Relaxed structures: Mn2FeWO6

One point defect at a time was put into Mn2FeWO6: Mn-on-W antisite; Cu interstitial. The perfect cell has 40 atoms. Its lattice was held, and the atoms relaxed.

Mn2FeWO6 (R3), spin-polarized, relaxed in r2SCAN:
{"group": "R3", "cell": {"a": 5.223, "c": 13.915}, "sites": [["Fe", "3a", 0, 0, 0.7181], ["Mn", "3a", 0, 0, 0.0011], ["Mn", "3a", 0, 0, 0.4987], ["O", "9b", 0.0016, 0.3784, 0.9499], ["O", "9b", 0.0541, 0.6956, 0.7882], ["W", "3a", 0, 0, 0.2128]]}

Mn2FeWO6 (R3), spin-polarized, relaxed in PBEsol:
{"group": "R3", "cell": {"a": 5.129, "c": 13.947}, "sites": [["Fe", "3a", 0, 0, 0.7181], ["Mn", "3a", 0, 0, 0.0049], ["Mn", "3a", 0, 0, 0.5056], ["O", "9b", 0.0349, 0.3361, 0.2816], ["O", "9b", 0.0401, 0.6835, 0.7866], ["W", "3a", 0, 0, 0.2114]]}

A neutral Mn-on-W antisite in Mn2FeWO6 (R3), 40-atom cell, spin-polarized, relaxed in r2SCAN:
{"group": "R3", "cell": {"a": 10.446, "c": 13.915}, "sites": [["Fe", "3a", 0, 0, 0.7246], ["Fe", "9b", 0.1666, 0.3357, 0.0515], ["Mn", "3a", 0, 0, 0.008], ["Mn", "3a", 0, 0, 0.2111], ["Mn", "3a", 0, 0, 0.4992], ["Mn", "9b", 0.0104, 0.509, 0.997], ["Mn", "9b", 0.1738, 0.3485, 0.8339], ["O", "9b", 0.0114, 0.6497, 0.1208], ["O", "9b", 0.0153, 0.1942, 0.4545], ["O", "9b", 0.0207, 0.8529, 0.6158], ["O", "9b", 0.022, 0.3507, 0.6164], ["O", "9b", 0.0238, 0.1586, 0.1203], ["O", "9b", 0.1474, 0.6709, 0.6168], ["O", "9b", 0.1713, 0.1404, 0.2814], ["O", "9b", 0.1766, 0.0202, 0.79], ["W", "9b", 0.167, 0.8325, 0.547]]}

A neutral Mn-on-W antisite in Mn2FeWO6 (R3), 40-atom cell, spin-polarized, relaxed in PBEsol:
{"group": "R3", "cell": {"a": 10.259, "c": 13.947}, "sites": [["Fe", "3a", 0, 0, 0.7238], ["Fe", "9b", 0.1692, 0.3385, 0.0516], ["Mn", "3a", 0, 0, 0.0103], ["Mn", "3a", 0, 0, 0.2069], ["Mn", "3a", 0, 0, 0.5107], ["Mn", "9b", 0.0078, 0.5081, 0.0009], ["Mn", "9b", 0.1738, 0.3502, 0.8432], ["O", "9b", 0.0039, 0.6509, 0.1195], ["O", "9b", 0.0132, 0.1842, 0.453], ["O", "9b", 0.0151, 0.3471, 0.6144], ["O", "9b", 0.0156, 0.1586, 0.1189], ["O", "9b", 0.0158, 0.8507, 0.6135], ["O", "9b", 0.1511, 0.6674, 0.6154], ["O", "9b", 0.1668, 0.4884, 0.456], ["O", "9b", 0.174, 0.1475, 0.2778], ["W", "9b", 0.1679, 0.8317, 0.5451]]}

A neutral Cu interstitial in Mn2FeWO6 (R3), 40-atom cell, spin-polarized, relaxed in r2SCAN:
41
Lattice="-5.223 3.0155 -4.6383 5.223 3.0155 -4.6383 0 -6.031 -4.6383" pbc="T T T"
Mn -0.022 -0.011 -13.737
Mn -0.064 2.987 -11.508
O 0.741 -1.691 -10.953
O -1.739 0.208 -10.894
O 1.127 1.445 -10.937
Fe 0.011 -0.031 -10.106
Mn -2.594 1.534 -9.262
Mn 0.08 -2.987 -9.249
Mn 2.558 1.415 -9.185
O 1.612 -0.276 -8.693
O -1.03 -1.373 -8.596
O -3.602 -0.181 -8.567
O -0.615 1.577 -8.612
O 1.999 -3.131 -8.538
O -3.261 -3.014 -8.467
O 4.232 -1.32 -8.49
O 1.695 3.181 -8.539
O -0.941 4.3 -8.46
W -2.62 -1.453 -7.593
W 0.083 2.988 -7.566
W 2.605 -1.562 -7.549
Mn 0.098 -0.031 -7.336
Mn -2.559 4.486 -6.902
Mn -2.535 -4.437 -6.843
O -1.917 0.025 -6.504
O 1.07 -1.626 -6.364
O 3.23 -0.085 -6.256
O 0.835 1.66 -6.311
O -1.728 -2.652 -6.215
O -4.419 1.683 -6.158
O -1.481 2.885 -6.244
O 3.687 2.923 -6.224
O 0.758 -4.692 -6.126
Fe 0.007 -3.016 -5.289
Fe 2.635 1.491 -5.269
Fe -2.649 1.639 -5.305
Cu -0.681 0.069 -5.056
O -0.66 -1.499 -3.814
O 1.633 0.103 -3.784
O -0.852 1.479 -3.662
W 0.052 0.003 -2.692

A neutral Cu interstitial in Mn2FeWO6 (R3), 40-atom cell, spin-polarized, relaxed in PBEsol:
41
Lattice="-5.1294 2.9615 -4.649 5.1294 2.9615 -4.649 0 -5.9229 -4.649" pbc="T T T"
Mn -0.014 -0.008 -13.864
O -1.737 0.151 -10.95
O 1.008 1.418 -10.955
O 0.74 -1.624 -10.928
Fe 0.002 -0.006 -10.104
Mn 0.012 -2.946 -9.3
O -0.971 -1.34 -8.607
O 1.691 -0.171 -8.632
O -3.521 -0.119 -8.55
O -0.673 1.48 -8.585
O -3.241 -3.001 -8.498
O 1.877 -2.993 -8.538
O 4.222 -1.307 -8.498
O 1.67 3.095 -8.517
O -0.956 4.276 -8.486
W -2.588 -1.463 -7.562
W 2.568 -1.516 -7.545
Mn 0.075 -0.063 -7.473
W 0.032 2.935 -7.539
Mn 5.092 -0.012 -7.011
Mn -2.534 4.39 -6.98
Mn -2.528 -4.414 -6.943
O -1.891 -0.05 -6.353
O -1.705 -2.721 -6.25
O 0.986 -1.53 -6.321
O 3.25 -0.116 -6.259
O 0.853 1.558 -6.309
O 0.778 -4.538 -6.154
O -4.309 1.58 -6.189
O -1.509 2.837 -6.234
O 3.561 2.879 -6.185
Fe 0.014 -2.944 -5.294
Fe -2.613 1.514 -5.266
Fe 2.573 1.455 -5.275
Cu -0.335 0.234 -5.185
Mn -2.549 -1.48 -4.666
Mn 2.556 -1.459 -4.666
O -0.681 -1.463 -3.826
O 1.658 0.129 -3.785
O -0.897 1.439 -3.671
W 0.036 -0.008 -2.664
